Relaxed structures: SnGeSeTe

One point defect at a time was put into SnGeSeTe: Ge vacancy; Se-on-Te antisite; Sn-on-Te antisite. The perfect cell has 32 atoms. Its lattice was held, and the atoms relaxed.

SnGeSeTe (Pm), relaxed in PBEsol:
{"group": "Pm", "cell": {"a": 4.192, "b": 4.192, "c": 6.154, "beta": 90.04}, "sites": [["Ge", "1a", 0.0205, 0, 0.0362], ["Se", "1a", 0.0213, 0, 0.4549], ["Sn", "1b", 0.5207, 0.5, 0.4881], ["Te", "1b", 0.5216, 0.5, 0.9788]]}

A neutral Ge vacancy in SnGeSeTe (Pm), 32-atom cell, relaxed in PBEsol:
31
Lattice="8.1768 0 6.4206 -0.2027 8.3843 6.1502 -0.2027 -8.3843 6.1502" pbc="T T T"
Ge 0.094 0 0.223
Se -0.007 0 2.811
Se 4.199 0 3.352
Te 2.029 -2.109 6.089
Te 2.029 2.109 6.089
Ge 4.111 0 6.234
Ge -0.078 -4.201 6.34
Ge -0.078 4.201 6.34
Ge -0.176 0 6.372
Ge 4.047 -4.227 6.508
Ge 4.047 4.227 6.508
Se -0.162 -4.2 8.962
Se -0.213 0 8.963
Se 4.016 0 8.988
Se -0.162 4.2 8.962
Se 3.977 -4.196 9.095
Se 3.977 4.196 9.095
Sn 1.853 -6.299 9.182
Sn 1.835 -2.097 9.222
Sn 1.835 2.097 9.222
Sn 1.853 6.299 9.182
Sn 5.983 -2.05 9.36
Sn 5.983 2.05 9.36
Te 1.838 -2.079 12.253
Te 1.838 2.079 12.253
Te 6.028 -6.276 12.389
Te 6.025 -2.1 12.403
Te 6.025 2.1 12.403
Te 6.028 6.276 12.389
Sn 5.762 -2.03 15.479
Sn 5.762 2.03 15.479

A neutral Se-on-Te antisite in SnGeSeTe (Pm), 32-atom cell, relaxed in PBEsol:
32
Lattice="8.1768 0 6.4206 -0.2027 8.3843 6.1502 -0.2027 -8.3843 6.1502" pbc="T T T"
Ge 0.068 -0.019 0.24
Se 0.011 -0.006 2.817
Sn 2.08 2.096 3.222
Te 2.035 -2.093 6.086
Se 2.112 2.096 6.146
Ge -0.152 -0.027 6.344
Ge -0.152 4.219 6.344
Ge -0.135 -4.173 6.391
Ge 4.035 -4.218 6.528
Ge 3.963 0.121 6.472
Ge 3.963 4.071 6.472
Se -0.211 -0.018 8.924
Se -0.211 4.21 8.924
Se -0.191 -4.187 8.967
Se 3.99 -4.198 9.105
Se 3.981 0.024 9.055
Se 3.981 4.168 9.055
Sn 1.864 -2.09 9.21
Sn 1.849 2.096 9.176
Sn 1.864 6.282 9.21
Sn 6.049 2.096 9.344
Sn 6.051 -2.078 9.352
Te 1.832 -2.099 12.236
Te 1.815 2.096 12.27
Te 6.033 -6.288 12.372
Te 6.027 -2.079 12.381
Te 6.008 2.096 12.37
Te 6.027 6.271 12.381
Ge 3.832 0.026 12.678
Se 3.787 0.006 15.255
Sn 5.849 -2.114 15.502
Sn 5.859 2.096 15.496

A neutral Sn-on-Te antisite in SnGeSeTe (Pm), 32-atom cell, relaxed in PBEsol:
32
Lattice="8.1768 0 6.4206 -0.2027 8.3843 6.1502 -0.2027 -8.3843 6.1502" pbc="T T T"
Ge 0.074 -0.006 0.21
Se 0.002 0.005 2.779
Te 1.986 -2.095 6.089
Sn 1.985 2.096 6.115
Ge -0.129 -4.186 6.361
Ge -0.072 0.052 6.393
Ge -0.072 4.14 6.393
Ge 4.073 -4.186 6.497
Ge 4.015 0.05 6.524
Ge 4.015 4.142 6.524
Se -0.201 -4.197 8.929
Se -0.208 -0.002 8.959
Se -0.208 4.195 8.959
Se 3.98 -4.197 9.065
Se 3.986 -0.003 9.093
Se 3.986 4.195 9.093
Sn 1.88 -2.1 9.21
Sn 1.881 2.096 9.191
Sn 1.88 6.292 9.21
Sn 1.878 -6.288 9.286
Sn 6.074 2.096 9.345
Sn 6.07 -2.096 9.35
Te 1.783 -2.097 12.239
Te 1.781 2.096 12.284
Te 5.972 -6.288 12.375
Te 5.972 -2.096 12.386
Te 5.974 2.096 12.375
Te 5.972 6.288 12.386
Ge 3.871 -0.006 12.647
Se 3.778 0.004 15.215
Sn 5.867 -2.096 15.5
Sn 5.864 2.096 15.495
